Relaxed structures: Sc2InAl3N6

Biaxial strain was applied to Sc2InAl3N6 in the (0001) plane. Positive strain is tensile. The atoms and the rest of the lattice relaxed, so that the only stress is the imposed one.

Sc2InAl3N6 (P-3m1), relaxed in HSE06 (VASP):
{"group": "P-3m1", "cell": {"a": 3.046, "c": 14.896}, "sites": [["Al", "1a", 0, 0, 0], ["Al", "2d", "1/3", "2/3", 0.671], ["In", "1b", 0, 0, 0.5], ["N", "2c", 0, 0, 0.2533], ["N", "2d", "1/3", "2/3", 0.4035], ["N", "2d", "1/3", "2/3", 0.9242], ["Sc", "2d", "1/3", "2/3", 0.1645]]}

Sc2InAl3N6 (P-3m1), relaxed in SCAN0 (VASP):
{"group": "P-3m1", "cell": {"a": 3.034, "c": 14.849}, "sites": [["Al", "1a", 0, 0, 0], ["Al", "2d", "1/3", "2/3", 0.6707], ["In", "1b", 0, 0, 0.5], ["N", "2c", 0, 0, 0.2537], ["N", "2d", "1/3", "2/3", 0.4038], ["N", "2d", "1/3", "2/3", 0.9245], ["Sc", "2d", "1/3", "2/3", 0.1645]]}

Sc2InAl3N6 (P-3m1), -0.8% biaxial strain in the (0001) plane, relaxed in r2SCAN (VASP):
{"group": "P-3m1", "cell": {"a": 3.027, "c": 14.99}, "sites": [["Al", "1a", 0, 0, 0], ["Al", "2d", "1/3", "2/3", 0.6711], ["In", "1b", 0, 0, 0.5], ["N", "2c", 0, 0, 0.2537], ["N", "2d", "1/3", "2/3", 0.4028], ["N", "2d", "1/3", "2/3", 0.9247], ["Sc", "2d", "1/3", "2/3", 0.1644]]}

Sc2InAl3N6 (P-3m1), -0.8% biaxial strain in the (0001) plane, relaxed in PBEsol (VASP):
{"group": "P-3m1", "cell": {"a": 3.022, "c": 14.941}, "sites": [["Al", "1a", 0, 0, 0], ["Al", "2d", "1/3", "2/3", 0.6717], ["In", "1b", 0, 0, 0.5], ["N", "2c", 0, 0, 0.2527], ["N", "2d", "1/3", "2/3", 0.4024], ["N", "2d", "1/3", "2/3", 0.9244], ["Sc", "2d", "1/3", "2/3", 0.1641]]}

Sc2InAl3N6 (P-3m1), -0.8% biaxial strain in the (0001) plane, relaxed in GAM (VASP):
{"group": "P-3m1", "cell": {"a": 3.052, "c": 15.105}, "sites": [["Al", "1a", 0, 0, 0], ["Al", "2d", "1/3", "2/3", 0.6719], ["In", "1b", 0, 0, 0.5], ["N", "2c", 0, 0, 0.2524], ["N", "2d", "1/3", "2/3", 0.4013], ["N", "2d", "1/3", "2/3", 0.9243], ["Sc", "2d", "1/3", "2/3", 0.164]]}

Sc2InAl3N6 (P-3m1), -0.8% biaxial strain in the (0001) plane, relaxed in HSE06 (VASP):
{"group": "P-3m1", "cell": {"a": 3.021, "c": 14.938}, "sites": [["Al", "1a", 0, 0, 0], ["Al", "2d", "1/3", "2/3", 0.671], ["In", "1b", 0, 0, 0.5], ["N", "2c", 0, 0, 0.2534], ["N", "2d", "1/3", "2/3", 0.4033], ["N", "2d", "1/3", "2/3", 0.9243], ["Sc", "2d", "1/3", "2/3", 0.1645]]}

Sc2InAl3N6 (P-3m1), -0.8% biaxial strain in the (0001) plane, relaxed in SCAN0 (VASP):
{"group": "P-3m1", "cell": {"a": 3.009, "c": 14.889}, "sites": [["Al", "1a", 0, 0, 0], ["Al", "2d", "1/3", "2/3", 0.6707], ["In", "1b", 0, 0, 0.5], ["N", "2c", 0, 0, 0.2538], ["N", "2d", "1/3", "2/3", 0.4036], ["N", "2d", "1/3", "2/3", 0.9246], ["Sc", "2d", "1/3", "2/3", 0.1645]]}

Sc2InAl3N6 (P-3m1), +0.8% biaxial strain in the (0001) plane, relaxed in r2SCAN (VASP):
{"group": "P-3m1", "cell": {"a": 3.076, "c": 14.907}, "sites": [["Al", "1a", 0, 0, 0], ["Al", "2d", "1/3", "2/3", 0.6711], ["In", "1b", 0, 0, 0.5], ["N", "2c", 0, 0, 0.2535], ["N", "2d", "1/3", "2/3", 0.403], ["N", "2d", "1/3", "2/3", 0.9245], ["Sc", "2d", "1/3", "2/3", 0.1645]]}

Sc2InAl3N6 (P-3m1), +0.8% biaxial strain in the (0001) plane, relaxed in PBEsol (VASP):
{"group": "P-3m1", "cell": {"a": 3.071, "c": 14.85}, "sites": [["Al", "1a", 0, 0, 0], ["Al", "2d", "1/3", "2/3", 0.6717], ["In", "1b", 0, 0, 0.5], ["N", "2c", 0, 0, 0.2525], ["N", "2d", "1/3", "2/3", 0.4026], ["N", "2d", "1/3", "2/3", 0.9241], ["Sc", "2d", "1/3", "2/3", 0.1641]]}

Sc2InAl3N6 (P-3m1), +0.8% biaxial strain in the (0001) plane, relaxed in GAM (VASP):
{"group": "P-3m1", "cell": {"a": 3.101, "c": 15.02}, "sites": [["Al", "1a", 0, 0, 0], ["Al", "2d", "1/3", "2/3", 0.6718], ["In", "1b", 0, 0, 0.5], ["N", "2c", 0, 0, 0.2522], ["N", "2d", "1/3", "2/3", 0.4016], ["N", "2d", "1/3", "2/3", 0.924], ["Sc", "2d", "1/3", "2/3", 0.164]]}

Sc2InAl3N6 (P-3m1), +0.8% biaxial strain in the (0001) plane, relaxed in HSE06 (VASP):
{"group": "P-3m1", "cell": {"a": 3.07, "c": 14.855}, "sites": [["Al", "1a", 0, 0, 0], ["Al", "2d", "1/3", "2/3", 0.6709], ["In", "1b", 0, 0, 0.5], ["N", "2c", 0, 0, 0.2533], ["N", "2d", "1/3", "2/3", 0.4036], ["N", "2d", "1/3", "2/3", 0.9241], ["Sc", "2d", "1/3", "2/3", 0.1645]]}

Sc2InAl3N6 (P-3m1), +0.8% biaxial strain in the (0001) plane, relaxed in SCAN0 (VASP):
{"group": "P-3m1", "cell": {"a": 3.058, "c": 14.809}, "sites": [["Al", "1a", 0, 0, 0], ["Al", "2d", "1/3", "2/3", 0.6707], ["In", "1b", 0, 0, 0.5], ["N", "2c", 0, 0, 0.2536], ["N", "2d", "1/3", "2/3", 0.4039], ["N", "2d", "1/3", "2/3", 0.9243], ["Sc", "2d", "1/3", "2/3", 0.1645]]}

Sc2InAl3N6 (P-3m1), +1.6% biaxial strain in the (0001) plane, relaxed in r2SCAN (VASP):
{"group": "P-3m1", "cell": {"a": 3.1, "c": 14.866}, "sites": [["Al", "1a", 0, 0, 0], ["Al", "2d", "1/3", "2/3", 0.6711], ["In", "1b", 0, 0, 0.5], ["N", "2c", 0, 0, 0.2534], ["N", "2d", "1/3", "2/3", 0.4032], ["N", "2d", "1/3", "2/3", 0.9243], ["Sc", "2d", "1/3", "2/3", 0.1645]]}

Sc2InAl3N6 (P-3m1), +1.6% biaxial strain in the (0001) plane, relaxed in PBEsol (VASP):
{"group": "P-3m1", "cell": {"a": 3.096, "c": 14.805}, "sites": [["Al", "1a", 0, 0, 0], ["Al", "2d", "1/3", "2/3", 0.6717], ["In", "1b", 0, 0, 0.5], ["N", "2c", 0, 0, 0.2524], ["N", "2d", "1/3", "2/3", 0.4027], ["N", "2d", "1/3", "2/3", 0.924], ["Sc", "2d", "1/3", "2/3", 0.1641]]}

Sc2InAl3N6 (P-3m1), +1.6% biaxial strain in the (0001) plane, relaxed in GAM (VASP):
{"group": "P-3m1", "cell": {"a": 3.126, "c": 14.978}, "sites": [["Al", "1a", 0, 0, 0], ["Al", "2d", "1/3", "2/3", 0.6718], ["In", "1b", 0, 0, 0.5], ["N", "2c", 0, 0, 0.2521], ["N", "2d", "1/3", "2/3", 0.4017], ["N", "2d", "1/3", "2/3", 0.9239], ["Sc", "2d", "1/3", "2/3", 0.164]]}

Sc2InAl3N6 (P-3m1), +1.6% biaxial strain in the (0001) plane, relaxed in HSE06 (VASP):
{"group": "P-3m1", "cell": {"a": 3.095, "c": 14.813}, "sites": [["Al", "1a", 0, 0, 0], ["Al", "2d", "1/3", "2/3", 0.6709], ["In", "1b", 0, 0, 0.5], ["N", "2c", 0, 0, 0.2532], ["N", "2d", "1/3", "2/3", 0.4037], ["N", "2d", "1/3", "2/3", 0.9239], ["Sc", "2d", "1/3", "2/3", 0.1646]]}

Sc2InAl3N6 (P-3m1), +1.6% biaxial strain in the (0001) plane, relaxed in SCAN0 (VASP):
{"group": "P-3m1", "cell": {"a": 3.082, "c": 14.768}, "sites": [["Al", "1a", 0, 0, 0], ["Al", "2d", "1/3", "2/3", 0.6706], ["In", "1b", 0, 0, 0.5], ["N", "2c", 0, 0, 0.2535], ["N", "2d", "1/3", "2/3", 0.4041], ["N", "2d", "1/3", "2/3", 0.9242], ["Sc", "2d", "1/3", "2/3", 0.1646]]}

Sc2InAl3N6 (P-3m1), +1.6% biaxial strain in the (0001) plane, other dimensions held, relaxed in r2SCAN (VASP):
{"group": "P-3m1", "cell": {"a": 3.1, "c": 14.949}, "sites": [["Al", "1a", 0, 0, 0], ["Al", "2d", "1/3", "2/3", 0.6711], ["In", "1b", 0, 0, 0.5], ["N", "2c", 0, 0, 0.2534], ["N", "2d", "1/3", "2/3", 0.4031], ["N", "2d", "1/3", "2/3", 0.9243], ["Sc", "2d", "1/3", "2/3", 0.1645]]}

Sc2InAl3N6 (P-3m1), +1.6% biaxial strain in the (0001) plane, other dimensions held, relaxed in PBEsol (VASP):
{"group": "P-3m1", "cell": {"a": 3.096, "c": 14.895}, "sites": [["Al", "1a", 0, 0, 0], ["Al", "2d", "1/3", "2/3", 0.6717], ["In", "1b", 0, 0, 0.5], ["N", "2c", 0, 0, 0.2524], ["N", "2d", "1/3", "2/3", 0.4027], ["N", "2d", "1/3", "2/3", 0.924], ["Sc", "2d", "1/3", "2/3", 0.1641]]}

Sc2InAl3N6 (P-3m1), +1.6% biaxial strain in the (0001) plane, other dimensions held, relaxed in GAM (VASP):
{"group": "P-3m1", "cell": {"a": 3.126, "c": 15.062}, "sites": [["Al", "1a", 0, 0, 0], ["Al", "2d", "1/3", "2/3", 0.6719], ["In", "1b", 0, 0, 0.5], ["N", "2c", 0, 0, 0.252], ["N", "2d", "1/3", "2/3", 0.4016], ["N", "2d", "1/3", "2/3", 0.9239], ["Sc", "2d", "1/3", "2/3", 0.164]]}

Sc2InAl3N6 (P-3m1), +1.6% biaxial strain in the (0001) plane, other dimensions held, relaxed in HSE06 (VASP):
{"group": "P-3m1", "cell": {"a": 3.095, "c": 14.896}, "sites": [["Al", "1a", 0, 0, 0], ["Al", "2d", "1/3", "2/3", 0.6709], ["In", "1b", 0, 0, 0.5], ["N", "2c", 0, 0, 0.2532], ["N", "2d", "1/3", "2/3", 0.4037], ["N", "2d", "1/3", "2/3", 0.9239], ["Sc", "2d", "1/3", "2/3", 0.1646]]}

Sc2InAl3N6 (P-3m1), +1.6% biaxial strain in the (0001) plane, other dimensions held, relaxed in SCAN0 (VASP):
{"group": "P-3m1", "cell": {"a": 3.082, "c": 14.849}, "sites": [["Al", "1a", 0, 0, 0], ["Al", "2d", "1/3", "2/3", 0.6706], ["In", "1b", 0, 0, 0.5], ["N", "2c", 0, 0, 0.2535], ["N", "2d", "1/3", "2/3", 0.4041], ["N", "2d", "1/3", "2/3", 0.9241], ["Sc", "2d", "1/3", "2/3", 0.1646]]}
